Trigonal HfV4S5Se5 from first principles

This crystal was derived from HfTi4S5Se5 (P3m1; itself made from HfTi4Se10 by substitution) by replacing Ti by V.

How was it computed?
We optimised the atoms and lattice with plane-wave PBE+D3(BJ) in GPAW, keeping the symmetry.

Computing times, on virtual CPUs of a shared server
Method | k-points | One run
PBE+D3(BJ) (GPAW) | 10×10×1 | 17 min on 8 CPUs
One run is the wall time to compute the 15-atom cell from scratch, at fixed geometry with those k-points, plus any analysis of its bands, orbitals and charges, which differs between methods.

The density of states is a broadened average over interpolated bands, and can be 20% or more from the value at the Fermi level itself. The formation energy's elemental references include the S8 molecule. Bulk HfV4S5Se5 was computed with parallel spins. At its relaxed geometry under PBE+D3(BJ), one antiparallel start ends within 15 meV per magnetic atom, so the true order is left open.

What does the calculation predict?
Formation energy (eV/atom): PBE+D3(BJ) gives −0.902
Spin moment per atom (μB): PBE+D3(BJ) gives 0.23
Volume per atom (Å³): PBE+D3(BJ) gives 18.56
Density of states within 0.4 eV of E_F (states/eV per atom): PBE+D3(BJ) gives 0.60

It has no band gap in PBE+D3(BJ), and the states at the Fermi level are mainly V d. In VASP, PBE+D3(BJ) converged to another spin state. Local-orbital PBE in the program CP2K has no result, as it didn't converge within the allowed steps.

Where are the atoms?
Trigonal, P3m1 (No. 156), with a = 3.345 Å, c = 28.730 Å
S 1c (2/3, 1/3, 0.2455), 1c (2/3, 1/3, 0.0490), 1c (2/3, 1/3, 0.6524), 1b (1/3, 2/3, 0.9578), 1b (1/3, 2/3, 0.3422)
V 1a (0, 0, 0.2938), 1a (0, 0, 0.0960), 1a (0, 0, 0.9108), 1a (0, 0, 0.6994)
Se 1c (2/3, 1/3, 0.8551), 1c (2/3, 1/3, 0.4358), 1b (1/3, 2/3, 0.1517), 1b (1/3, 2/3, 0.7551), 1b (1/3, 2/3, 0.5583)
Hf 1a (0, 0, 0.4970)